Relaxed structures: ScInGa2O6

Biaxial strain was applied to ScInGa2O6 in the (0001) plane. Positive strain is tensile. The atoms and the rest of the lattice relaxed, so that the only stress is the imposed one.

ScInGa2O6 (P-3m1), -2% biaxial strain in the (0001) plane, relaxed in PBEsol (VASP):
{"group": "P-3m1", "cell": {"a": 3.244, "c": 12.121}, "sites": [["Ga", "2d", "1/3", "2/3", 0.2547], ["In", "1a", 0, 0, 0], ["O", "2c", 0, 0, 0.2558], ["O", "2d", "1/3", "2/3", 0.0909], ["O", "2d", "1/3", "2/3", 0.4173], ["Sc", "1b", 0, 0, 0.5]]}

ScInGa2O6 (P-3m1), -1% biaxial strain in the (0001) plane, relaxed in PBEsol (VASP):
{"group": "P-3m1", "cell": {"a": 3.277, "c": 12.005}, "sites": [["Ga", "2d", "1/3", "2/3", 0.2549], ["In", "1a", 0, 0, 0], ["O", "2c", 0, 0, 0.2562], ["O", "2d", "1/3", "2/3", 0.0902], ["O", "2d", "1/3", "2/3", 0.4179], ["Sc", "1b", 0, 0, 0.5]]}

ScInGa2O6 (P-3m1), +1% biaxial strain in the (0001) plane, relaxed in PBEsol (VASP):
{"group": "P-3m1", "cell": {"a": 3.344, "c": 11.765}, "sites": [["Ga", "2d", "1/3", "2/3", 0.2553], ["In", "1a", 0, 0, 0], ["O", "2c", 0, 0, 0.2573], ["O", "2d", "1/3", "2/3", 0.0889], ["O", "2d", "1/3", "2/3", 0.4195], ["Sc", "1b", 0, 0, 0.5]]}

ScInGa2O6 (P-3m1), +2% biaxial strain in the (0001) plane, relaxed in PBEsol (VASP):
{"group": "P-3m1", "cell": {"a": 3.377, "c": 11.643}, "sites": [["Ga", "2d", "1/3", "2/3", 0.2555], ["In", "1a", 0, 0, 0], ["O", "2c", 0, 0, 0.2578], ["O", "2d", "1/3", "2/3", 0.0883], ["O", "2d", "1/3", "2/3", 0.4203], ["Sc", "1b", 0, 0, 0.5]]}

ScInGa2O6 (P-3m1), +2% biaxial strain in the (0001) plane, other dimensions held, relaxed in PBEsol (VASP):
{"group": "P-3m1", "cell": {"a": 3.377, "c": 11.884}, "sites": [["Ga", "2d", "1/3", "2/3", 0.2554], ["In", "1a", 0, 0, 0], ["O", "2c", 0, 0, 0.2575], ["O", "2d", "1/3", "2/3", 0.0889], ["O", "2d", "1/3", "2/3", 0.4195], ["Sc", "1b", 0, 0, 0.5]]}
